Orthorhombic Zn2SeTe from first principles

The starting structure is that of ZnTe (P6_3mc), with 1/2 of the Te replaced by Se in one ordered arrangement.

How was it computed?
PBEsol: plane-wave DFT (VASP), gave the structure
HSE06@PBE: hybrid DFT (GPAW), at the PBEsol geometry
MACE-MPA-0: machine-learned potential, relaxed for itself
LDA: plane-wave DFT (GPAW), at the PBEsol geometry

Computing times, on virtual CPUs of a shared server
Method | k-points | One run
PBEsol (VASP) | 7×4×4 | not given
LDA (GPAW) | 7×4×4 | 4.2 min on 2 CPUs
HSE06@PBE (GPAW) | 4×2×2 | 2.2 min on 2 CPUs
MACE-MPA-0 | n/a | under 1 s on 1 CPU
One run is the wall time to compute the 8-atom cell from scratch, at fixed geometry with those k-points, plus any analysis of its bands, orbitals and charges, which differs between methods.

Spin-orbit coupling is left out of the properties listed below, though the crystal holds Te.

Where are the atoms?
The crystal is orthorhombic (Pmn21). Its primitive cell in fractional coordinates:
a, b, c = 4.133, 7.158, 6.782 Å; α, β, γ = 90°, 90°, 90°
Zn 0.5 0.8996 0.0133
Zn 0.5 0.5705 0.4861
Zn 0 0.4295 0.9861
Zn 0 0.1004 0.5133
Se 0.5 0.5745 0.1214
Se 0 0.4255 0.6214
Te 0.5 0.9109 0.6292
Te 0 0.0891 0.1292

What does the calculation predict?
Property | Method and value
Band gap (eV) | PBEsol gives 0.79, HSE06@PBE gives 1.74, LDA gives 0.67
Formation energy (eV/atom) | PBEsol gives −0.508, MACE-MPA-0 gives −0.588
Volume per atom (Å³) | PBEsol gives 25.08, MACE-MPA-0 gives 26.61
Bulk modulus (GPa) | PBEsol gives 56, MACE-MPA-0 gives 49
Harmonic-mean electron mass (m_e) | PBEsol gives 0.087
Harmonic-mean hole mass (m_e) | PBEsol gives 0.21
Shear modulus (GPa) | PBEsol gives 25, MACE-MPA-0 gives 22

In PBEsol the gap is direct; the valence edge is mainly Te p; the conduction edge is mainly Zn s and Se s. The force field Stillinger-Weber disagrees on the bulk modulus, giving 76 GPa.

What is known of its stability?
At 0 K, PBEsol finds no imaginary vibration at the zone centre.